Crystal record: MgMn4Ga3 (R-3m)

MgMn4Ga3 was derived from MgCo4Ga3 (R-3m) by replacing Co by Mn.

How was it computed?
VASP relaxed the cell in r2SCAN, with PBE PAW potentials (Mg, Mn_pv, Ga_d), a 500 eV cutoff, Gaussian smearing of 0.1 eV. A copy was also relaxed with PBEsol (GPAW) and the machine-learned potential PET-OMat-S.

Computing times, on virtual CPUs of a shared Intel Xeon server
Method | k-points | One run
r2SCAN (VASP) | 12×12×12 | not given
r2SCAN (GPAW) | 12×12×12 | 51 min on 8 CPUs
PBEsol (GPAW) | 12×12×12 | 18 min on 8 CPUs
PET-OMat-S | n/a | under 1 s on 1 CPU
One run is the wall time to compute the 8-atom cell from scratch, at fixed geometry with those k-points, plus any analysis of its bands, orbitals and charges, which differs between methods.

r2SCAN tends to overstate a metal's moments. The formation energy's elemental references include antiferromagnetic fcc Mn. The density of states is a broadened average over interpolated bands, and can be 20% or more from the value at the Fermi level itself. Bulk MgMn4Ga3 was computed with parallel spins. At its relaxed geometry under PBEsol, one antiparallel start ends about 180 meV per magnetic atom higher, and no other order was tried. That test may not hold for r2SCAN, which finds much larger moments.

Where are the atoms?
{"space_group": "R-3m (No. 166, hexagonal axes)", "abc_angstrom": [4.385, 4.385, 21.581], "angles": [90, 90, 120], "sites": [["Mg", "3a", 0, 0, 0], ["Mn", "6c", 0, 0, 0.1284], ["Mn", "6c", 0, 0, 0.3815], ["Ga", "3b", 0, 0, 0.5], ["Ga", "6c", 0, 0, 0.2569]]}

What does the calculation predict?
Property | Method and value
Formation energy (eV/atom) | r2SCAN gives −0.144, PBEsol gives 0.020, PET-OMat-S gives −0.031
Spin moment per atom (μB) | r2SCAN gives 1.79, PBEsol gives 1.08
Volume per atom (Å³) | r2SCAN gives 14.97, PBEsol gives 13.05, PET-OMat-S gives 14.05
Density of states at E_F (states/eV per atom) | r2SCAN gives 0.48, PBEsol gives 0.66

It has no band gap in r2SCAN, and the states at the Fermi level are mainly Mn d.

What is known of its stability?
At 0 K, PET-OMat-S finds almost no stiffness against one strain.